Relaxed structures: In3GaTe2Se2

One point defect at a time was put into In3GaTe2Se2: Te vacancy (site 1 of 2); Se-on-Te antisite (site 1 of 2). The perfect cell has 32 atoms. Its lattice was held, and the atoms relaxed.

In3GaTe2Se2 (R3m), relaxed in r2SCAN+D3(BJ):
{"group": "R3m", "cell": {"a": 4.109, "c": 51.343}, "sites": [["Ga", "3a", 0, 0, 0.0551], ["In", "3a", 0, 0, 0.0041], ["In", "3a", 0, 0, 0.5006], ["In", "3a", 0, 0, 0.5545], ["Se", "3a", 0, 0, 0.3138], ["Se", "3a", 0, 0, 0.4079], ["Te", "3a", 0, 0, 0.805], ["Te", "3a", 0, 0, 0.9167]]}

In3GaTe2Se2 (R3m), relaxed in rVV10:
{"group": "R3m", "cell": {"a": 4.21, "c": 50.745}, "sites": [["Ga", "3a", 0, 0, 0.9439], ["In", "3a", 0, 0, 0.4448], ["In", "3a", 0, 0, 0.5004], ["In", "3a", 0, 0, 0.9967], ["Se", "3a", 0, 0, 0.5905], ["Se", "3a", 0, 0, 0.6875], ["Te", "3a", 0, 0, 0.082], ["Te", "3a", 0, 0, 0.1966]]}

A neutral Te vacancy (site 1 of 2) in In3GaTe2Se2 (R3m), 32-atom cell, relaxed in r2SCAN+D3(BJ):
{"group": "R3m", "cell": {"a": 8.218, "c": 51.343}, "sites": [["Ga", "3a", 0, 0, 0.4436], ["Ga", "9b", 0.167, 0.334, 0.7775], ["In", "3a", 0, 0, 0.0003], ["In", "3a", 0, 0, 0.4949], ["In", "3a", 0, 0, 0.9467], ["In", "9b", 0.1668, 0.3337, 0.8286], ["In", "9b", 0.1726, 0.3451, 0.2797], ["In", "9b", 0.1908, 0.3816, 0.3344], ["Se", "3a", 0, 0, 0.0913], ["Se", "3a", 0, 0, 0.1857], ["Se", "9b", 0.0006, 0.5003, 0.1854], ["Se", "9b", 0.1678, 0.3356, 0.4245], ["Te", "3a", 0, 0, 0.5812], ["Te", "9b", 0.1677, 0.3353, 0.9184], ["Te", "9b", 0.1693, 0.3386, 0.0277]]}

A neutral Te vacancy (site 1 of 2) in In3GaTe2Se2 (R3m), 32-atom cell, relaxed in rVV10:
{"group": "R3m", "cell": {"a": 8.42, "c": 50.745}, "sites": [["Ga", "3a", 0, 0, 0.0575], ["Ga", "9b", 0.0006, 0.5003, 0.0568], ["In", "3a", 0, 0, 0.0043], ["In", "3a", 0, 0, 0.4983], ["In", "3a", 0, 0, 0.5538], ["In", "9b", 0.0004, 0.5002, 0.0039], ["In", "9b", 0.0098, 0.5049, 0.5544], ["In", "9b", 0.0482, 0.5241, 0.4978], ["Se", "3a", 0, 0, 0.3128], ["Se", "3a", 0, 0, 0.4102], ["Se", "9b", 0.0031, 0.5016, 0.4105], ["Se", "9b", 0.1671, 0.3342, 0.6465], ["Te", "3a", 0, 0, 0.92], ["Te", "9b", 0.0008, 0.5004, 0.9165], ["Te", "9b", 0.0059, 0.503, 0.8039]]}

A neutral Se-on-Te antisite (site 1 of 2) in In3GaTe2Se2 (R3m), 32-atom cell, relaxed in r2SCAN+D3(BJ):
{"group": "R3m", "cell": {"a": 8.218, "c": 51.343}, "sites": [["Ga", "3a", 0, 0, 0.4444], ["Ga", "9b", 0.0005, 0.5002, 0.4447], ["In", "3a", 0, 0, 0.4956], ["In", "3a", 0, 0, 0.9458], ["In", "3a", 0, 0, 0.9996], ["In", "9b", 0.0001, 0.5001, 0.4958], ["In", "9b", 0.1675, 0.335, 0.2795], ["In", "9b", 0.1698, 0.3395, 0.3335], ["Se", "3a", 0, 0, 0.092], ["Se", "3a", 0, 0, 0.186], ["Se", "3a", 0, 0, 0.6912], ["Se", "9b", 0.0004, 0.5002, 0.186], ["Se", "9b", 0.1672, 0.3343, 0.4251], ["Te", "3a", 0, 0, 0.5835], ["Te", "9b", 0.0007, 0.5004, 0.6954], ["Te", "9b", 0.1672, 0.3344, 0.9172]]}

A neutral Se-on-Te antisite (site 1 of 2) in In3GaTe2Se2 (R3m), 32-atom cell, relaxed in rVV10:
{"group": "R3m", "cell": {"a": 8.42, "c": 50.745}, "sites": [["Ga", "3a", 0, 0, 0.0566], ["Ga", "9b", 0.167, 0.3339, 0.3896], ["In", "3a", 0, 0, 0.0037], ["In", "3a", 0, 0, 0.4995], ["In", "3a", 0, 0, 0.555], ["In", "9b", 0.0023, 0.5012, 0.5546], ["In", "9b", 0.0067, 0.5033, 0.4989], ["In", "9b", 0.1667, 0.3334, 0.3368], ["Se", "3a", 0, 0, 0.3126], ["Se", "3a", 0, 0, 0.4095], ["Se", "3a", 0, 0, 0.8071], ["Se", "9b", 0.0013, 0.5007, 0.4099], ["Se", "9b", 0.1669, 0.3338, 0.6459], ["Te", "3a", 0, 0, 0.918], ["Te", "9b", 0.0013, 0.5007, 0.9174], ["Te", "9b", 0.167, 0.3341, 0.1364]]}
